Relaxed structures: Li6Ba4TaNbN8

In Li6Ba4TaNbN8, every Ba atom was replaced by Sr or Pb. Each began in the structure of Li6Ba4TaNbN8, and the atoms and the lattice relaxed within its symmetry.

Li6Ba4TaNbN8 (C2), relaxed in PBEsol (VASP):
{"group": "C2", "cell": {"a": 11.203, "b": 5.585, "c": 10.947, "beta": 119.08}, "sites": [["Ba", "4c", 0.1549, 0.7093, 0.3636], ["Ba", "4c", 0.1553, 0.2913, 0.8648], ["Li", "2a", 0, 0.1263, 0], ["Li", "2b", 0, 0.8724, 0.5], ["Li", "4c", 0.1708, 0.8045, 0.7854], ["Li", "4c", 0.1714, 0.1961, 0.2862], ["N", "4c", 0.0747, 0.8492, 0.9092], ["N", "4c", 0.0749, 0.1502, 0.4089], ["N", "4c", 0.1403, 0.5648, 0.6371], ["N", "4c", 0.1403, 0.4354, 0.1369], ["Nb", "2a", 0, 0.6446, 0], ["Ta", "2b", 0, 0.355, 0.5]]}

Li6Ba4TaNbN8 (C2), relaxed in r2SCAN (VASP):
{"group": "C2", "cell": {"a": 11.254, "b": 5.645, "c": 11.032, "beta": 118.72}, "sites": [["Ba", "4c", 0.1526, 0.7179, 0.3616], ["Ba", "4c", 0.1529, 0.2828, 0.8625], ["Li", "2a", 0, 0.1158, 0], ["Li", "2b", 0, 0.8833, 0.5], ["Li", "4c", 0.1758, 0.7938, 0.7917], ["Li", "4c", 0.176, 0.2066, 0.2924], ["N", "4c", 0.0766, 0.8397, 0.9113], ["N", "4c", 0.0767, 0.1601, 0.4112], ["N", "4c", 0.1382, 0.5718, 0.6364], ["N", "4c", 0.1382, 0.4279, 0.1363], ["Nb", "2a", 0, 0.636, 0], ["Ta", "2b", 0, 0.3636, 0.5]]}

Li6Pb4TaNbN8 (C2), held on the lattice of Li6Ba4TaNbN8, relaxed in PBEsol (VASP):
{"group": "C2", "cell": {"a": 11.203, "b": 5.585, "c": 10.947, "beta": 119.08}, "sites": [["Li", "2a", 0, 0.1304, 0], ["Li", "2b", 0, 0.8686, 0.5], ["Li", "4c", 0.1815, 0.7018, 0.8088], ["Li", "4c", 0.1817, 0.298, 0.3096], ["N", "4c", 0.0452, 0.1469, 0.3864], ["N", "4c", 0.0458, 0.8533, 0.8871], ["N", "4c", 0.1535, 0.4341, 0.1232], ["N", "4c", 0.1538, 0.5669, 0.623], ["Nb", "2a", 0, 0.6362, 0], ["Pb", "4c", 0.1508, 0.8123, 0.3443], ["Pb", "4c", 0.1518, 0.1875, 0.8455], ["Ta", "2b", 0, 0.3632, 0.5]]}
